Relaxed structures: Cd2Zn3Se3Te2

Hydrostatic pressure was applied to Cd2Zn3Se3Te2. The atoms and the lattice relaxed at each pressure.

Cd2Zn3Se3Te2 (R3m), relaxed in HSE06 (VASP):
{"group": "R3m", "cell": {"a": 4.27, "c": 52.74}, "sites": [["Cd", "3a", 0, 0, 0.0049], ["Cd", "3a", 0, 0, 0.7996], ["Se", "3a", 0, 0, 0.055], ["Se", "3a", 0, 0, 0.4484], ["Se", "3a", 0, 0, 0.8501], ["Te", "3a", 0, 0, 0.2473], ["Te", "3a", 0, 0, 0.6482], ["Zn", "3a", 0, 0, 0.1969], ["Zn", "3a", 0, 0, 0.4017], ["Zn", "3a", 0, 0, 0.5981]]}

Cd2Zn3Se3Te2 (R3m), relaxed in SOGGA (VASP):
{"group": "R3m", "cell": {"a": 4.206, "c": 52.034}, "sites": [["Cd", "3a", 0, 0, 0.2002], ["Cd", "3a", 0, 0, 0.9949], ["Se", "3a", 0, 0, 0.1497], ["Se", "3a", 0, 0, 0.5518], ["Se", "3a", 0, 0, 0.9448], ["Te", "3a", 0, 0, 0.3521], ["Te", "3a", 0, 0, 0.7528], ["Zn", "3a", 0, 0, 0.402], ["Zn", "3a", 0, 0, 0.5985], ["Zn", "3a", 0, 0, 0.8032]]}

Cd2Zn3Se3Te2 (R3m), at 0.5 GPa, relaxed in HSE06 (VASP):
{"group": "R3m", "cell": {"a": 4.255, "c": 52.588}, "sites": [["Cd", "3a", 0, 0, 0.2003], ["Cd", "3a", 0, 0, 0.9951], ["Se", "3a", 0, 0, 0.1499], ["Se", "3a", 0, 0, 0.5516], ["Se", "3a", 0, 0, 0.945], ["Te", "3a", 0, 0, 0.3519], ["Te", "3a", 0, 0, 0.7528], ["Zn", "3a", 0, 0, 0.4019], ["Zn", "3a", 0, 0, 0.5984], ["Zn", "3a", 0, 0, 0.8031]]}

Cd2Zn3Se3Te2 (R3m), at 0.5 GPa, relaxed in PBEsol (VASP):
{"group": "R3m", "cell": {"a": 4.21, "c": 52.072}, "sites": [["Cd", "3a", 0, 0, 0.2002], ["Cd", "3a", 0, 0, 0.9949], ["Se", "3a", 0, 0, 0.1497], ["Se", "3a", 0, 0, 0.5518], ["Se", "3a", 0, 0, 0.9448], ["Te", "3a", 0, 0, 0.3521], ["Te", "3a", 0, 0, 0.7528], ["Zn", "3a", 0, 0, 0.402], ["Zn", "3a", 0, 0, 0.5985], ["Zn", "3a", 0, 0, 0.8032]]}

Cd2Zn3Se3Te2 (R3m), at 0.5 GPa, relaxed in r2SCAN (VASP):
{"group": "R3m", "cell": {"a": 4.239, "c": 52.474}, "sites": [["Cd", "3a", 0, 0, 0.2002], ["Cd", "3a", 0, 0, 0.995], ["Se", "3a", 0, 0, 0.1498], ["Se", "3a", 0, 0, 0.5518], ["Se", "3a", 0, 0, 0.9448], ["Te", "3a", 0, 0, 0.3522], ["Te", "3a", 0, 0, 0.7528], ["Zn", "3a", 0, 0, 0.402], ["Zn", "3a", 0, 0, 0.5984], ["Zn", "3a", 0, 0, 0.803]]}

Cd2Zn3Se3Te2 (R3m), at 0.5 GPa, relaxed in SOGGA (VASP):
{"group": "R3m", "cell": {"a": 4.192, "c": 51.897}, "sites": [["Cd", "3a", 0, 0, 0.2001], ["Cd", "3a", 0, 0, 0.9948], ["Se", "3a", 0, 0, 0.1497], ["Se", "3a", 0, 0, 0.5518], ["Se", "3a", 0, 0, 0.9448], ["Te", "3a", 0, 0, 0.3522], ["Te", "3a", 0, 0, 0.7529], ["Zn", "3a", 0, 0, 0.4021], ["Zn", "3a", 0, 0, 0.5985], ["Zn", "3a", 0, 0, 0.8032]]}

Cd2Zn3Se3Te2 (R3m), at 1 GPa, relaxed in HSE06 (VASP):
{"group": "R3m", "cell": {"a": 4.241, "c": 52.445}, "sites": [["Cd", "3a", 0, 0, 0.005], ["Cd", "3a", 0, 0, 0.7997], ["Se", "3a", 0, 0, 0.0551], ["Se", "3a", 0, 0, 0.4483], ["Se", "3a", 0, 0, 0.8501], ["Te", "3a", 0, 0, 0.2472], ["Te", "3a", 0, 0, 0.6481], ["Zn", "3a", 0, 0, 0.1969], ["Zn", "3a", 0, 0, 0.4016], ["Zn", "3a", 0, 0, 0.598]]}

Cd2Zn3Se3Te2 (R3m), at 1 GPa, relaxed in PBEsol (VASP):
{"group": "R3m", "cell": {"a": 4.197, "c": 51.938}, "sites": [["Cd", "3a", 0, 0, 0.2001], ["Cd", "3a", 0, 0, 0.9948], ["Se", "3a", 0, 0, 0.1497], ["Se", "3a", 0, 0, 0.5518], ["Se", "3a", 0, 0, 0.9448], ["Te", "3a", 0, 0, 0.3522], ["Te", "3a", 0, 0, 0.7529], ["Zn", "3a", 0, 0, 0.402], ["Zn", "3a", 0, 0, 0.5985], ["Zn", "3a", 0, 0, 0.8032]]}

Cd2Zn3Se3Te2 (R3m), at 1 GPa, relaxed in SOGGA (VASP):
{"group": "R3m", "cell": {"a": 4.179, "c": 51.766}, "sites": [["Cd", "3a", 0, 0, 0.0052], ["Cd", "3a", 0, 0, 0.7999], ["Se", "3a", 0, 0, 0.0553], ["Se", "3a", 0, 0, 0.4482], ["Se", "3a", 0, 0, 0.8504], ["Te", "3a", 0, 0, 0.2471], ["Te", "3a", 0, 0, 0.6478], ["Zn", "3a", 0, 0, 0.1968], ["Zn", "3a", 0, 0, 0.4014], ["Zn", "3a", 0, 0, 0.5979]]}

Cd2Zn3Se3Te2 (R3m), at 1.5 GPa, relaxed in HSE06 (VASP):
{"group": "R3m", "cell": {"a": 4.228, "c": 52.31}, "sites": [["Cd", "3a", 0, 0, 0.005], ["Cd", "3a", 0, 0, 0.7997], ["Se", "3a", 0, 0, 0.0551], ["Se", "3a", 0, 0, 0.4483], ["Se", "3a", 0, 0, 0.8501], ["Te", "3a", 0, 0, 0.2472], ["Te", "3a", 0, 0, 0.648], ["Zn", "3a", 0, 0, 0.1968], ["Zn", "3a", 0, 0, 0.4016], ["Zn", "3a", 0, 0, 0.598]]}

Cd2Zn3Se3Te2 (R3m), at 1.5 GPa, relaxed in PBEsol (VASP):
{"group": "R3m", "cell": {"a": 4.184, "c": 51.811}, "sites": [["Cd", "3a", 0, 0, 0.2001], ["Cd", "3a", 0, 0, 0.9948], ["Se", "3a", 0, 0, 0.1497], ["Se", "3a", 0, 0, 0.5518], ["Se", "3a", 0, 0, 0.9447], ["Te", "3a", 0, 0, 0.3522], ["Te", "3a", 0, 0, 0.7529], ["Zn", "3a", 0, 0, 0.4021], ["Zn", "3a", 0, 0, 0.5986], ["Zn", "3a", 0, 0, 0.8032]]}

Cd2Zn3Se3Te2 (R3m), at 1.5 GPa, relaxed in r2SCAN (VASP):
{"group": "R3m", "cell": {"a": 4.212, "c": 52.21}, "sites": [["Cd", "3a", 0, 0, 0.0052], ["Cd", "3a", 0, 0, 0.7999], ["Se", "3a", 0, 0, 0.0552], ["Se", "3a", 0, 0, 0.4481], ["Se", "3a", 0, 0, 0.8503], ["Te", "3a", 0, 0, 0.2471], ["Te", "3a", 0, 0, 0.6477], ["Zn", "3a", 0, 0, 0.1969], ["Zn", "3a", 0, 0, 0.4016], ["Zn", "3a", 0, 0, 0.5979]]}

Cd2Zn3Se3Te2 (R3m), at 1.5 GPa, relaxed in SOGGA (VASP):
{"group": "R3m", "cell": {"a": 4.167, "c": 51.642}, "sites": [["Cd", "3a", 0, 0, 0.2], ["Cd", "3a", 0, 0, 0.9947], ["Se", "3a", 0, 0, 0.1496], ["Se", "3a", 0, 0, 0.5518], ["Se", "3a", 0, 0, 0.9447], ["Te", "3a", 0, 0, 0.3523], ["Te", "3a", 0, 0, 0.753], ["Zn", "3a", 0, 0, 0.4021], ["Zn", "3a", 0, 0, 0.5986], ["Zn", "3a", 0, 0, 0.8033]]}

Cd2Zn3Se3Te2 (R3m), at 2 GPa, relaxed in HSE06 (VASP):
{"group": "R3m", "cell": {"a": 4.214, "c": 52.174}, "sites": [["Cd", "3a", 0, 0, 0.0051], ["Cd", "3a", 0, 0, 0.7998], ["Se", "3a", 0, 0, 0.0552], ["Se", "3a", 0, 0, 0.4483], ["Se", "3a", 0, 0, 0.8502], ["Te", "3a", 0, 0, 0.2471], ["Te", "3a", 0, 0, 0.648], ["Zn", "3a", 0, 0, 0.1968], ["Zn", "3a", 0, 0, 0.4016], ["Zn", "3a", 0, 0, 0.598]]}

Cd2Zn3Se3Te2 (R3m), at 2 GPa, relaxed in PBEsol (VASP):
{"group": "R3m", "cell": {"a": 4.171, "c": 51.687}, "sites": [["Cd", "3a", 0, 0, 0.0053], ["Cd", "3a", 0, 0, 0.8], ["Se", "3a", 0, 0, 0.0553], ["Se", "3a", 0, 0, 0.4482], ["Se", "3a", 0, 0, 0.8504], ["Te", "3a", 0, 0, 0.2471], ["Te", "3a", 0, 0, 0.6478], ["Zn", "3a", 0, 0, 0.1968], ["Zn", "3a", 0, 0, 0.4014], ["Zn", "3a", 0, 0, 0.5979]]}

Cd2Zn3Se3Te2 (R3m), at 2 GPa, relaxed in r2SCAN (VASP):
{"group": "R3m", "cell": {"a": 4.2, "c": 52.053}, "sites": [["Cd", "3a", 0, 0, 0.0052], ["Cd", "3a", 0, 0, 0.7999], ["Se", "3a", 0, 0, 0.0553], ["Se", "3a", 0, 0, 0.4481], ["Se", "3a", 0, 0, 0.8503], ["Te", "3a", 0, 0, 0.247], ["Te", "3a", 0, 0, 0.6477], ["Zn", "3a", 0, 0, 0.1968], ["Zn", "3a", 0, 0, 0.4016], ["Zn", "3a", 0, 0, 0.5979]]}

Cd2Zn3Se3Te2 (R3m), at 2 GPa, relaxed in SOGGA (VASP):
{"group": "R3m", "cell": {"a": 4.154, "c": 51.527}, "sites": [["Cd", "3a", 0, 0, 0.2], ["Cd", "3a", 0, 0, 0.9946], ["Se", "3a", 0, 0, 0.1496], ["Se", "3a", 0, 0, 0.5518], ["Se", "3a", 0, 0, 0.9446], ["Te", "3a", 0, 0, 0.3523], ["Te", "3a", 0, 0, 0.753], ["Zn", "3a", 0, 0, 0.4021], ["Zn", "3a", 0, 0, 0.5986], ["Zn", "3a", 0, 0, 0.8033]]}
